Crystal record: Cr2Zn9Si3 (P-3m1)

The starting structure is that of Mo2Zn9Ga3 (P-3m1), with Mo replaced by Cr, and Ga replaced by Si.

Method
VASP relaxed the atoms and the lattice in PBE, with PBE PAW potentials (Si, Cr_pv, Zn), a 520 eV cutoff, Gaussian smearing of 0.1 eV and 6×6×3 k-points along the computed cell's own vectors. The spins are collinear and spin–orbit coupling is left out, so no moment has an orbital part. An atom's moment is the part within a sphere round it, so the atoms' moments needn't add up to the cell's. In a test, a search of spin orders like the one below ended with antiparallel spins for three in four known antiferromagnets, and with parallel ones for seven in eight ferromagnets.

Computing times, on virtual CPUs of a shared server
Method | k-points | Work | Runs | Total CPU time
PBE (VASP) | 6×6×3 | 1 cell of 14 atoms, relaxed | 6 | 3.4 h
A total includes any relaxation, mostly from another method's geometry, and further runs for band edges, spin states, other properties or references, whose cells and meshes can differ.

The PBE formation energy is against the pure elements, each relaxed by the same method, and has no fitted corrections. In a test on known compounds, such values lay typically 0.05 eV per atom from measured enthalpies, and over 0.18 in one case of ten.

Structure
The crystal is trigonal (P-3m1). Its 14-atom cell in JSON:
{"lattice_angstrom": [[5.3257, 0.0, 0.0], [-2.6629, 4.6122, 0.0], [0.0, 0.0, 8.4933]], "species": ["Si", "Si", "Si", "Cr", "Cr", "Zn", "Zn", "Zn", "Zn", "Zn", "Zn", "Zn", "Zn", "Zn"], "fractional": [[0.0, 0.5, 0.5], [0.5, 0.5, 0.5], [0.5, 0.0, 0.5], [0.6667, 0.3333, 0.7121], [0.3333, 0.6667, 0.2879], [0.0, 0.5, 0.0], [0.5, 0.5, 0.0], [0.5, 0.0, 0.0], [0.3212, 0.1606, 0.2463], [0.8394, 0.1606, 0.2463], [0.8394, 0.6788, 0.2463], [0.6788, 0.8394, 0.7537], [0.1606, 0.8394, 0.7537], [0.1606, 0.3212, 0.7537]]}

Spin moments in μB, in the same order of atoms:
PBE: 0.00 0.00 0.00 0.00 0.00 0.00 0.00 0.00 0.00 0.00 0.00 0.00 0.00 0.00

Results
Property | Method and value
Net spin moment of the 14-atom cell | PBE gives 0.01 μB
Formation energy | PBE gives 0.039 eV/atom
Volume | PBE gives 14.90 Å³ per atom

In PBE the state given has no atom with a moment of 0.1 μB or more, and no gap or one of under 0.1 eV. Its spins started with sizes of 3 μB on Cr. The crystal was first relaxed from a start with parallel spins, and two other patterns of signs were then tried at that geometry. The first state is the one given. The nearest other had antiparallel spins that cancel, and lay 2 meV per atom of Cr above it. So small a difference leaves the true order open. The relaxation kept the symmetry of the atoms and their starting spins. Any distortions of under 0.02 Å were then averaged out.

As the formation energy is positive, the crystal is unstable against its elements in this method.